Relaxed structures: IrAl

Biaxial strain was applied to IrAl in the (111) plane. Positive strain is tensile. The atoms and the rest of the lattice relaxed, so that the only stress is the imposed one.

IrAl (Pm-3m), relaxed in r2SCAN+rVV10 (VASP):
{"group": "Pm-3m", "cell": {"a": 2.99}, "sites": [["Al", "1b", 0.5, 0.5, 0.5], ["Ir", "1a", 0, 0, 0]]}

IrAl (Pm-3m), relaxed in SCAN+rVV10 (VASP):
{"group": "Pm-3m", "cell": {"a": 2.959}, "sites": [["Al", "1b", 0.5, 0.5, 0.5], ["Ir", "1a", 0, 0, 0]]}

IrAl (Pm-3m), relaxed in optB88-vdW (SIESTA):
{"group": "Pm-3m", "cell": {"a": 3.029}, "sites": [["Al", "1b", 0.5, 0.5, 0.5], ["Ir", "1a", 0, 0, 0]]}

IrAl (Pm-3m), -0.75% biaxial strain in the (111) plane, relaxed in r2SCAN (VASP):
{"group": "R-3m", "cell": {"a": 4.202, "c": 5.214}, "sites": [["Al", "3b", 0, 0, 0.5], ["Ir", "3a", 0, 0, 0]]}

IrAl (Pm-3m), -0.75% biaxial strain in the (111) plane, relaxed in PBEsol (ABINIT):
{"group": "R-3m", "cell": {"a": 4.2, "c": 5.212}, "sites": [["Al", "3b", 0, 0, 0.5], ["Ir", "3a", 0, 0, 0]]}

IrAl (Pm-3m), -0.75% biaxial strain in the (111) plane, relaxed in LDA (GPAW):
{"group": "R-3m", "cell": {"a": 4.17, "c": 5.176}, "sites": [["Al", "3b", 0, 0, 0.5], ["Ir", "3a", 0, 0, 0]]}

IrAl (Pm-3m), -0.75% biaxial strain in the (111) plane, relaxed in r2SCAN+rVV10 (VASP):
{"group": "R-3m", "cell": {"a": 4.196, "c": 5.206}, "sites": [["Al", "3b", 0, 0, 0.5], ["Ir", "3a", 0, 0, 0]]}

IrAl (Pm-3m), -0.75% biaxial strain in the (111) plane, relaxed in SCAN+rVV10 (VASP):
{"group": "R-3m", "cell": {"a": 4.154, "c": 5.15}, "sites": [["Al", "3b", 0, 0, 0.5], ["Ir", "3a", 0, 0, 0]]}

IrAl (Pm-3m), -0.75% biaxial strain in the (111) plane, relaxed in HSE06 (VASP):
{"group": "R-3m", "cell": {"a": 4.193, "c": 5.203}, "sites": [["Al", "3b", 0, 0, 0.5], ["Ir", "3a", 0, 0, 0]]}

IrAl (Pm-3m), -0.75% biaxial strain in the (111) plane, relaxed in optB88-vdW (SIESTA):
{"group": "R-3m", "cell": {"a": 4.252, "c": 5.28}, "sites": [["Al", "3b", 0, 0, 0.5], ["Ir", "3a", 0, 0, 0]]}

IrAl (Pm-3m), +0.75% biaxial strain in the (111) plane, relaxed in r2SCAN (VASP):
{"group": "R-3m", "cell": {"a": 4.266, "c": 5.159}, "sites": [["Al", "3b", 0, 0, 0.5], ["Ir", "3a", 0, 0, 0]]}

IrAl (Pm-3m), +0.75% biaxial strain in the (111) plane, relaxed in PBEsol (ABINIT):
{"group": "R-3m", "cell": {"a": 4.264, "c": 5.156}, "sites": [["Al", "3b", 0, 0, 0.5], ["Ir", "3a", 0, 0, 0]]}

IrAl (Pm-3m), +0.75% biaxial strain in the (111) plane, relaxed in LDA (GPAW):
{"group": "R-3m", "cell": {"a": 4.233, "c": 5.119}, "sites": [["Al", "3b", 0, 0, 0.5], ["Ir", "3a", 0, 0, 0]]}

IrAl (Pm-3m), +0.75% biaxial strain in the (111) plane, relaxed in r2SCAN+rVV10 (VASP):
{"group": "R-3m", "cell": {"a": 4.26, "c": 5.152}, "sites": [["Al", "3b", 0, 0, 0.5], ["Ir", "3a", 0, 0, 0]]}

IrAl (Pm-3m), +0.75% biaxial strain in the (111) plane, relaxed in SCAN+rVV10 (VASP):
{"group": "R-3m", "cell": {"a": 4.217, "c": 5.102}, "sites": [["Al", "3b", 0, 0, 0.5], ["Ir", "3a", 0, 0, 0]]}

IrAl (Pm-3m), +0.75% biaxial strain in the (111) plane, relaxed in HSE06 (VASP):
{"group": "R-3m", "cell": {"a": 4.257, "c": 5.148}, "sites": [["Al", "3b", 0, 0, 0.5], ["Ir", "3a", 0, 0, 0]]}

IrAl (Pm-3m), +0.75% biaxial strain in the (111) plane, relaxed in optB88-vdW (SIESTA):
{"group": "R-3m", "cell": {"a": 4.316, "c": 5.22}, "sites": [["Al", "3b", 0, 0, 0.5], ["Ir", "3a", 0, 0, 0]]}

IrAl (Pm-3m), +1.5% biaxial strain in the (111) plane, relaxed in r2SCAN (VASP):
{"group": "R-3m", "cell": {"a": 4.298, "c": 5.135}, "sites": [["Al", "3b", 0, 0, 0.5], ["Ir", "3a", 0, 0, 0]]}

IrAl (Pm-3m), +1.5% biaxial strain in the (111) plane, relaxed in PBEsol (ABINIT):
{"group": "R-3m", "cell": {"a": 4.295, "c": 5.132}, "sites": [["Al", "3b", 0, 0, 0.5], ["Ir", "3a", 0, 0, 0]]}

IrAl (Pm-3m), +1.5% biaxial strain in the (111) plane, relaxed in LDA (GPAW):
{"group": "R-3m", "cell": {"a": 4.265, "c": 5.093}, "sites": [["Al", "3b", 0, 0, 0.5], ["Ir", "3a", 0, 0, 0]]}

IrAl (Pm-3m), +1.5% biaxial strain in the (111) plane, relaxed in r2SCAN+rVV10 (VASP):
{"group": "R-3m", "cell": {"a": 4.291, "c": 5.128}, "sites": [["Al", "3b", 0, 0, 0.5], ["Ir", "3a", 0, 0, 0]]}

IrAl (Pm-3m), +1.5% biaxial strain in the (111) plane, relaxed in SCAN+rVV10 (VASP):
{"group": "R-3m", "cell": {"a": 4.248, "c": 5.081}, "sites": [["Al", "3b", 0, 0, 0.5], ["Ir", "3a", 0, 0, 0]]}

IrAl (Pm-3m), +1.5% biaxial strain in the (111) plane, relaxed in HSE06 (VASP):
{"group": "R-3m", "cell": {"a": 4.288, "c": 5.124}, "sites": [["Al", "3b", 0, 0, 0.5], ["Ir", "3a", 0, 0, 0]]}

IrAl (Pm-3m), +1.5% biaxial strain in the (111) plane, relaxed in optB88-vdW (SIESTA):
{"group": "R-3m", "cell": {"a": 4.348, "c": 5.194}, "sites": [["Al", "3b", 0, 0, 0.5], ["Ir", "3a", 0, 0, 0]]}

IrAl (Pm-3m), +1.5% biaxial strain in the (111) plane, other dimensions held, relaxed in r2SCAN (VASP):
{"group": "R-3m", "cell": {"a": 4.298, "c": 5.186}, "sites": [["Al", "3b", 0, 0, 0.5], ["Ir", "3a", 0, 0, 0]]}

IrAl (Pm-3m), +1.5% biaxial strain in the (111) plane, other dimensions held, relaxed in PBEsol (ABINIT):
{"group": "R-3m", "cell": {"a": 4.295, "c": 5.183}, "sites": [["Al", "3b", 0, 0, 0.5], ["Ir", "3a", 0, 0, 0]]}

IrAl (Pm-3m), +1.5% biaxial strain in the (111) plane, other dimensions held, relaxed in LDA (GPAW):
{"group": "R-3m", "cell": {"a": 4.265, "c": 5.146}, "sites": [["Al", "3b", 0, 0, 0.5], ["Ir", "3a", 0, 0, 0]]}

IrAl (Pm-3m), +1.5% biaxial strain in the (111) plane, other dimensions held, relaxed in r2SCAN+rVV10 (VASP):
{"group": "R-3m", "cell": {"a": 4.291, "c": 5.178}, "sites": [["Al", "3b", 0, 0, 0.5], ["Ir", "3a", 0, 0, 0]]}

IrAl (Pm-3m), +1.5% biaxial strain in the (111) plane, other dimensions held, relaxed in SCAN+rVV10 (VASP):
{"group": "R-3m", "cell": {"a": 4.248, "c": 5.126}, "sites": [["Al", "3b", 0, 0, 0.5], ["Ir", "3a", 0, 0, 0]]}

IrAl (Pm-3m), +1.5% biaxial strain in the (111) plane, other dimensions held, relaxed in HSE06 (VASP):
{"group": "R-3m", "cell": {"a": 4.288, "c": 5.175}, "sites": [["Al", "3b", 0, 0, 0.5], ["Ir", "3a", 0, 0, 0]]}

IrAl (Pm-3m), +1.5% biaxial strain in the (111) plane, other dimensions held, relaxed in optB88-vdW (SIESTA):
{"group": "R-3m", "cell": {"a": 4.348, "c": 5.247}, "sites": [["Al", "3b", 0, 0, 0.5], ["Ir", "3a", 0, 0, 0]]}
